Magnetic moments of CaFe9Si2 (I41/amd)

The starting structure is that of EuNi9Si2 (I41/amd), with Ni replaced by Fe, and Eu replaced by Ca.

Method
VASP relaxed the atoms and the lattice in PBE, with PBE PAW potentials (Si, Ca_pv, Fe_pv), a 520 eV cutoff, Gaussian smearing of 0.1 eV and 5×5×5 k-points along the computed cell's own vectors. The spins are collinear and spin–orbit coupling is left out, so no moment has an orbital part. An atom's moment is the part within a sphere round it, so the atoms' moments needn't add up to the cell's. In a test, such moments on V to Ni lay typically 0.2 to 0.4 μB from measured ordered moments.

Computing times, on virtual CPUs of a shared Intel Xeon server
Method | k-points | Work | Runs | Total CPU time
PBE (VASP) | 5×5×5 | 1 cell of 24 atoms, relaxed | 2 | 97 min
A total includes any relaxation, mostly from another method's geometry, and further runs for band edges, spin states, other properties or references, whose cells and meshes can differ.

The PBE formation energy is against the pure elements, each relaxed by the same method, and has no fitted corrections. In a test on known compounds, such values lay typically 0.05 eV per atom from measured enthalpies, and over 0.18 in one case of ten. It doesn't show whether the crystal is stable against other compounds.

Structure
The crystal is tetragonal (I41/amd). Its 24-atom cell in extended XYZ format, in Å:
24
Lattice="-4.9903 4.9903 3.133 4.9903 -4.9903 3.133 4.9903 4.9903 -3.133" pbc="T T T"
Si 0 2.495 0.783
Si 2.495 4.99 2.35
Si -2.495 4.99 2.35
Si 0 7.486 0.783
Ca 4.99 0 1.567
Ca 0 0 3.133
Fe 0 0 0
Fe 0 4.99 1.567
Fe 2.039 3.744 0.373
Fe 2.951 -1.246 3.506
Fe 3.744 -2.951 1.94
Fe 6.236 -2.951 1.94
Fe 2.039 6.236 0.373
Fe 2.951 1.246 3.506
Fe 3.744 2.951 1.94
Fe 6.236 2.951 1.94
Fe 7.942 1.246 1.193
Fe 2.039 1.246 1.193
Fe 1.246 2.951 2.76
Fe -1.246 2.951 2.76
Fe 7.942 -1.246 1.193
Fe 2.039 -1.246 1.193
Fe 6.236 2.039 -0.373
Fe 3.744 2.039 -0.373

Spin moments in μB, in the same order of atoms:
PBE: −0.11 −0.11 −0.11 −0.11 −0.14 −0.14 2.29 2.29 2.15 2.15 2.15 2.15 2.15 2.15 2.15 2.15 2.15 2.15 2.15 2.15 2.15 2.15 2.15 2.15

Results
Net spin moment of the 24-atom cell: PBE gives 37.49 μB
Formation energy: PBE gives −0.151 eV/atom
Volume: PBE gives 13.00 Å³ per atom

In PBE the state given has parallel spins, and no gap or one of under 0.1 eV. Its spins started with sizes of 3 μB on Fe. The crystal was relaxed from a start with parallel spins. No other order was tried, so the true one is left open. The relaxation kept the symmetry of the atoms and their starting spins. Any distortions of under 0.02 Å were then averaged out.